Rb2SCl6 (Fm-3m)

This crystal was built from Rb2SeCl6 (Fm-3m) by replacing Se by S.

Method
r2SCAN: meta-GGA DFT (our DFT code), gave the structure
HSE06: hybrid DFT (VASP), at the r2SCAN geometry
PBEsol: plane-wave DFT (our DFT code), relaxed for itself
PET-MAD-S 1.6: machine-learned potential, relaxed for itself

Computing times, on virtual CPUs of a shared AMD EPYC server
Method | k-points | One run
r2SCAN (our DFT code) | 4×4×4 | 21 s on 1 CPU
PBEsol (our DFT code) | 4×4×4 | 14 s on 1 CPU
r2SCAN+SOC (our DFT code) | 4×4×4 | 30 s on 1 CPU
mTASK (VASP) | 4×4×4 | not given
DD-PBE0 (VASP) | 2×2×2 | not given
HSE06 (VASP) | 2×2×2 | not given
HSE06+BSE (VASP) | 5×5×5 | not given
PET-MAD-S 1.6 | n/a | 1.4 s on 1 CPU
One run is the wall time to compute the 9-atom cell from scratch, at fixed geometry with those k-points, plus any analysis of its bands, orbitals and charges, which differs between methods. One run of DD-PBE0 (VASP) leaves out the run for its permittivity. The time of a method with +BSE in its name includes its semilocal bands and screening, but not the run whose gap it borrows.

The formation energy's elemental references include the S8 molecule.

Structure
The crystal is cubic, Fm-3m (No. 225), with a = 9.952 Å. Its sites are Cl 24e (0, 0, 0.235); S 4a (0, 0, 0); Rb 8c (1/4, 1/4, 1/4). S has 6 Cl at 2.33 Å.

Properties
Band gap (eV): r2SCAN gives 2.30, HSE06 gives 2.87, PBEsol gives 2.10
Formation energy (eV/atom): r2SCAN gives −1.200, PBEsol gives −1.116, PET-MAD-S 1.6 gives −1.227
Volume per atom (Å³): r2SCAN gives 27.38, PBEsol gives 26.51, PET-MAD-S 1.6 gives 27.34
Mean static permittivity: r2SCAN gives 7.9, PBEsol gives 8.4
Bulk modulus (GPa): PBEsol gives 14, PET-MAD-S 1.6 gives 15
Harmonic-mean electron mass (m_e): r2SCAN gives 0.573, PBEsol gives 0.532
Harmonic-mean hole mass (m_e): r2SCAN gives 2.17, PBEsol gives 2.05

In r2SCAN the gap is indirect; the valence edge is mainly Cl p; the conduction edge is mainly S p and Cl p. mTASK in the program VASP disagrees on the harmonic-mean electron mass, giving 0.809 m_e. LDA in the program VASP disagrees on the volume per atom, giving 24.04 Å³. Excitons were added by the Bethe-Salpeter equation (HSE06+BSE, in VASP), on r2SCAN bands moved rigidly to the gap of HSE06. In tests, such excitons' binding energies lay 10 to 90% above those of published calculations. The ions are held still. In a polar crystal their screening weakens the real binding, at times severalfold if it is well under 1 eV. HSE06's gap is often 1 to 3 eV too narrow in a wide-gap crystal, and about 1 eV in a thin film, which puts the excitons too low by as much, and an index up to 15% too high. In HSE06+BSE, the lowest direct exciton's binding energy is 1.03 eV and the lowest bright exciton's energy is 2.11 eV. The binding energy counts from the smallest direct gap, and that exciton is dark or weak.

Stability
At 0 K, r2SCAN finds no imaginary vibration at the zone centre.